Crystal record: TiNbWCu (Pmmm)

TiNbWCu was derived from TiNbWRu (Pmmm; itself made from NbRu by substitution) by replacing Ru by Cu.

Our DFT code relaxed the cell in r2SCAN, with our DFT code's soft PAW datasets, plane waves to 500 eV, Gaussian smearing of 0.1 eV. A copy was also relaxed with PBEsol (our DFT code).

Computing times, on virtual CPUs of a shared AMD EPYC server
Method | k-points | One run
r2SCAN (our DFT code) | 13×9×9 | 44 s on 1 CPU
PBEsol (our DFT code) | 13×9×9 | 29 s on 1 CPU
TM (VASP) | 13×9×9 | not given
r2SCAN+SOC (our DFT code) | 13×9×9 | 57 s on 2 CPUs
HSE06 (our DFT code) | 11×7×7 | 34 s on 4 CPUs
One run is the wall time to compute the 4-atom cell from scratch, at fixed geometry with those k-points, plus any analysis of its bands, orbitals and charges, which differs between methods.

The plasma energy is the unscreened one, from the bands' slopes on the Fermi surface, which was sampled on a fine grid of its own, and not on the k-mesh. It is not the plasmon's energy, which is shifted by transitions between bands. Among metals that have been measured, Drude fits to optical data mostly come within 10% of such values for simple and noble metals. They are up to about 40% lower for transition metals and their compounds, and lower still for strongly correlated ones. The mean over directions is a root mean square. Spin-orbit coupling can matter with W: in tests on metals with 5d elements, it lowered the plasma energy by 5% typically and 17% at most. The resistivity is only the part that phonons cause in a perfect, ordered crystal, by the Boltzmann equation with harmonic phonons and no thermal expansion. In tests, half of 74 compounds measured 1.1 to 2 times r2SCAN's value, or 1.2 to 2.1 times PBEsol's, in part from their defects. A quarter measured more, carbides often several times as much, and a few about a third less than was computed. Spin-orbit coupling is left out, and can matter with W: in tests with Ta, W, Re, Ir and Pt, leaving it out put the resistivity 4 to 36% low. The mean over directions is the inverse of the mean conductivity, and is near a polycrystal's value.

The crystal is orthorhombic (Pmmm). Its primitive cell in POSCAR format:
TiNbWCu
1.0
3.242 0 0
0 4.4288 0
0 0 4.3289
Ti Nb Cu W
1 1 1 1
Direct
0 0.5 0.5
0 0 0
0.5 0.5 0
0.5 0 0.5

Method | Formation energy (eV/atom) | Volume per atom (Å³) | Resistivity from phonons at 300 K (mean over directions), in μΩ cm | Drude plasma energy (mean over directions), in eV
r2SCAN | 0.028 | 15.54 | 22.5 | 5.11
PBEsol | 0.016 | 15.21 | 20.2 | 5.23

It has no band gap in r2SCAN. It has none in HSE06 either.

At 0 K, r2SCAN finds no imaginary vibration in a supercell of 144 atoms, though the machine-learned potential MACE-MPA-0 finds a vibration that is very soft or unstable. In r2SCAN it is unstable against its elements.